Relaxed structures: TaRhPt

In TaRhPt, every Ta atom was replaced by Ti, Hf or W. Each began in the structure of TaRhPt, and the atoms and the lattice relaxed within its symmetry.

TaRhPt (Imm2), relaxed in PBEsol (our DFT code):
{"group": "Imm2", "cell": {"a": 2.822, "b": 3.805, "c": 8.489}, "sites": [["Pt", "2a", 0, 0, 0.3302], ["Rh", "2a", 0, 0, 0.659], ["Ta", "2a", 0, 0, 0.9998]]}

TaRhPt (Imm2), relaxed in AM05 (VASP):
{"group": "Imm2", "cell": {"a": 2.816, "b": 3.8, "c": 8.469}, "sites": [["Pt", "2a", 0, 0, 0.3301], ["Rh", "2a", 0, 0, 0.6593], ["Ta", "2a", 0, 0, 0.9996]]}

TaRhPt (Imm2), relaxed in MS-PBEl (VASP):
{"group": "Imm2", "cell": {"a": 2.819, "b": 3.815, "c": 8.503}, "sites": [["Pt", "2a", 0, 0, 0.3303], ["Rh", "2a", 0, 0, 0.6594], ["Ta", "2a", 0, 0, 0.9993]]}

TaRhPt (Imm2), relaxed in r2SCAN+SOC (our DFT code):
{"group": "Imm2", "cell": {"a": 2.863, "b": 3.777, "c": 8.559}, "sites": [["Pt", "2a", 0, 0, 0.331], ["Rh", "2a", 0, 0, 0.6577], ["Ta", "2a", 0, 0, 0.0003]]}

TaRhPt (Imm2), relaxed in HSE06 (our DFT code) (doubtful: it relaxed to a cell whose proportions differ from the given one's by over 8%):
{"group": "Imm2", "cell": {"a": 2.989, "b": 3.607, "c": 8.616}, "sites": [["Pt", "2a", 0, 0, 0.3335], ["Rh", "2a", 0, 0, 0.6529], ["Ta", "2a", 0, 0, 0.0025]]}

TiRhPt (Imm2), relaxed in PBEsol (our DFT code):
{"group": "Imm2", "cell": {"a": 2.789, "b": 3.663, "c": 8.56}, "sites": [["Pt", "2a", 0, 0, 0.3331], ["Rh", "2a", 0, 0, 0.6536], ["Ti", "2a", 0, 0, 0.0024]]}

TiRhPt (Imm2), relaxed in AM05 (VASP):
{"group": "Imm2", "cell": {"a": 2.779, "b": 3.672, "c": 8.515}, "sites": [["Pt", "2a", 0, 0, 0.3327], ["Rh", "2a", 0, 0, 0.6544], ["Ti", "2a", 0, 0, 0.0019]]}

TiRhPt (Imm2), relaxed in MS-PBEl (VASP):
{"group": "Imm2", "cell": {"a": 2.806, "b": 3.672, "c": 8.592}, "sites": [["Pt", "2a", 0, 0, 0.3333], ["Rh", "2a", 0, 0, 0.6546], ["Ti", "2a", 0, 0, 0.0011]]}

TiRhPt (Imm2), relaxed in r2SCAN+SOC (our DFT code):
{"group": "Imm2", "cell": {"a": 2.832, "b": 3.604, "c": 8.734}, "sites": [["Pt", "2a", 0, 0, 0.3352], ["Rh", "2a", 0, 0, 0.6507], ["Ti", "2a", 0, 0, 0.0031]]}

TiRhPt (Imm2), relaxed in HSE06 (our DFT code):
{"group": "Imm2", "cell": {"a": 2.858, "b": 3.436, "c": 9.07}, "sites": [["Pt", "2a", 0, 0, 0.3393], ["Rh", "2a", 0, 0, 0.6455], ["Ti", "2a", 0, 0, 0.0042]]}

HfRhPt (Imm2), relaxed in PBEsol (our DFT code):
{"group": "Imm2", "cell": {"a": 2.97, "b": 3.711, "c": 8.796}, "sites": [["Hf", "2a", 0, 0, 0.0011], ["Pt", "2a", 0, 0, 0.3311], ["Rh", "2a", 0, 0, 0.6568]]}

HfRhPt (Imm2), relaxed in AM05 (VASP):
{"group": "Imm2", "cell": {"a": 2.964, "b": 3.69, "c": 8.786}, "sites": [["Hf", "2a", 0, 0, 0.0011], ["Pt", "2a", 0, 0, 0.3314], ["Rh", "2a", 0, 0, 0.6565]]}

HfRhPt (Imm2), relaxed in MS-PBEl (VASP):
{"group": "Imm2", "cell": {"a": 2.968, "b": 3.713, "c": 8.825}, "sites": [["Hf", "2a", 0, 0, 0.0005], ["Pt", "2a", 0, 0, 0.3318], ["Rh", "2a", 0, 0, 0.6567]]}

HfRhPt (Imm2), relaxed in r2SCAN+SOC (our DFT code):
{"group": "Imm2", "cell": {"a": 3.027, "b": 3.641, "c": 8.974}, "sites": [["Hf", "2a", 0, 0, 0.0011], ["Pt", "2a", 0, 0, 0.3335], ["Rh", "2a", 0, 0, 0.6543]]}

WRhPt (Imm2), relaxed in AM05 (VASP):
{"group": "Imm2", "cell": {"a": 2.729, "b": 3.854, "c": 8.248}, "sites": [["Pt", "2a", 0, 0, 0.3309], ["Rh", "2a", 0, 0, 0.6589], ["W", "2a", 0, 0, 0.9992]]}

WRhPt (Imm2), relaxed in MS-PBEl (VASP):
{"group": "Imm2", "cell": {"a": 2.733, "b": 3.871, "c": 8.269}, "sites": [["Pt", "2a", 0, 0, 0.3311], ["Rh", "2a", 0, 0, 0.6591], ["W", "2a", 0, 0, 0.9988]]}

WRhPt (Imm2), relaxed in r2SCAN+SOC (our DFT code):
{"group": "Imm2", "cell": {"a": 2.746, "b": 3.87, "c": 8.312}, "sites": [["Pt", "2a", 0, 0, 0.3311], ["Rh", "2a", 0, 0, 0.6583], ["W", "2a", 0, 0, 0.9996]]}

WRhPt (Imm2), relaxed in HSE06 (our DFT code):
{"group": "Imm2", "cell": {"a": 2.728, "b": 3.863, "c": 8.29}, "sites": [["Pt", "2a", 0, 0, 0.3309], ["Rh", "2a", 0, 0, 0.6578], ["W", "2a", 0, 0, 0.0002]]}

HfRhPt (Imm2), held on the lattice of TaRhPt, relaxed in r2SCAN (our DFT code):
{"group": "Imm2", "cell": {"a": 2.862, "b": 3.778, "c": 8.57}, "sites": [["Hf", "2a", 0, 0, 0.0003], ["Pt", "2a", 0, 0, 0.3295], ["Rh", "2a", 0, 0, 0.6592]]}

HfRhPt (Imm2), held on the lattice of TaRhPt, relaxed in PBEsol (our DFT code):
{"group": "Imm2", "cell": {"a": 2.822, "b": 3.805, "c": 8.489}, "sites": [["Hf", "2a", 0, 0, 0.9997], ["Pt", "2a", 0, 0, 0.3283], ["Rh", "2a", 0, 0, 0.661]]}

HfRhPt (Imm2), held on the lattice of TaRhPt, relaxed in AM05 (VASP):
{"group": "Imm2", "cell": {"a": 2.816, "b": 3.8, "c": 8.47}, "sites": [["Hf", "2a", 0, 0, 0.9997], ["Pt", "2a", 0, 0, 0.3284], ["Rh", "2a", 0, 0, 0.661]]}

HfRhPt (Imm2), held on the lattice of TaRhPt, relaxed in MS-PBEl (VASP):
{"group": "Imm2", "cell": {"a": 2.819, "b": 3.815, "c": 8.503}, "sites": [["Hf", "2a", 0, 0, 0.9993], ["Pt", "2a", 0, 0, 0.3285], ["Rh", "2a", 0, 0, 0.6612]]}

HfRhPt (Imm2), held on the lattice of TaRhPt, relaxed in r2SCAN+SOC (our DFT code):
{"group": "Imm2", "cell": {"a": 2.862, "b": 3.777, "c": 8.559}, "sites": [["Hf", "2a", 0, 0, 0], ["Pt", "2a", 0, 0, 0.3294], ["Rh", "2a", 0, 0, 0.6596]]}

HfRhPt (Imm2), held on the lattice of TaRhPt, relaxed in HSE06 (our DFT code) (doubtful: it relaxed to a cell whose proportions differ from the given one's by over 8%):
{"group": "Imm2", "cell": {"a": 2.989, "b": 3.607, "c": 8.617}, "sites": [["Hf", "2a", 0, 0, 0.0012], ["Pt", "2a", 0, 0, 0.3318], ["Rh", "2a", 0, 0, 0.656]]}
